Relaxed structures: B6As

Films of B6As were cut with (0001) or (10-11) faces. Each has the bulk's composition, and bare surfaces. The in-plane lattice was held at the bulk's, and all atoms relaxed.

The (0001) surface of B6As (R-3m), 7.9 Å film, relaxed in PBEsol (GPAW):
28
Lattice="6.1263 0 0 -3.0631 5.3055 0 0 0 19.758" pbc="T T F"
B 2.269 1.31 6.672
B 3.857 1.31 6.672
B 3.063 2.685 6.672
As 0 3.537 6.744
B 3.063 0.073 7.583
B 1.595 2.616 7.583
B 4.531 2.616 7.583
B 1.655 0.955 8.235
B 4.471 0.955 8.235
B 3.063 3.395 8.235
As 0 0 8.698
B 3.063 0.676 9.301
B 2.117 2.315 9.301
B 4.009 2.315 9.301
B -0.946 2.991 10.457
B 0.946 2.991 10.457
B 0 4.629 10.457
As 0 0 11.06
B 0 1.911 11.523
B -1.408 4.35 11.523
B 1.408 4.35 11.523
B -1.468 2.689 12.174
B 1.468 2.689 12.174
B 0 5.232 12.174
As 3.063 1.769 13.014
B 0 2.62 13.086
B -0.794 3.995 13.086
B 0.794 3.995 13.086

The (10-11) surface of B6As (R-3m), 9.7 Å film, relaxed in PBEsol (GPAW):
28
Lattice="5.299 0.0001 0 -1.7578 4.999 0 0 0 21.7055" pbc="T T F"
As -0.499 4.107 6.241
B 4.398 0.638 7.031
B 2.977 1.645 7.221
B 2.692 0.034 7.501
B 4.403 2.448 7.501
B 0.083 1.202 8.396
B 2.434 4.522 8.396
B 1.81 1.336 8.491
B 2.882 2.849 8.491
B 2.765 0.078 9.288
B 4.385 2.365 9.288
B 4.322 0.692 9.747
B 2.89 1.707 10.003
As 0.023 3.737 10.374
As -1.756 4.998 11.332
B 2.434 2.029 11.703
B 1.002 3.044 11.958
B 0.94 1.371 12.417
B 2.559 3.658 12.417
B 2.443 0.887 13.215
B 3.515 2.4 13.215
B -0.058 2.534 13.309
B 1.132 4.213 13.309
B 0.922 1.288 14.204
B 2.632 3.702 14.204
B 2.347 2.091 14.484
B 0.926 3.098 14.675
As -1.234 4.628 15.465
